Relaxed structures: YBi2O4Cl

In YBi2O4Cl, every Cl atom was replaced by F or I. Each began in the structure of YBi2O4Cl, and the atoms and the lattice relaxed within its symmetry.

YBi2O4Cl (P4/mmm), relaxed in PBEsol (Quantum ESPRESSO):
{"group": "P4/mmm", "cell": {"a": 3.849, "c": 8.827}, "sites": [["Bi", "2h", 0.5, 0.5, 0.2821], ["Cl", "1b", 0, 0, 0.5], ["O", "4i", 0, 0.5, 0.1547], ["Y", "1a", 0, 0, 0]]}

YBi2O4I (P4/mmm), relaxed in PBEsol (Quantum ESPRESSO):
{"group": "P4/mmm", "cell": {"a": 3.897, "c": 9.488}, "sites": [["Bi", "2h", 0.5, 0.5, 0.2596], ["I", "1b", 0, 0, 0.5], ["O", "4i", 0, 0.5, 0.1431], ["Y", "1a", 0, 0, 0]]}

YBi2O4I (P4/mmm), relaxed in PBE (VASP):
{"group": "P4/mmm", "cell": {"a": 3.944, "c": 9.738}, "sites": [["Bi", "2h", 0.5, 0.5, 0.2555], ["I", "1b", 0, 0, 0.5], ["O", "4i", 0, 0.5, 0.1414], ["Y", "1a", 0, 0, 0]]}
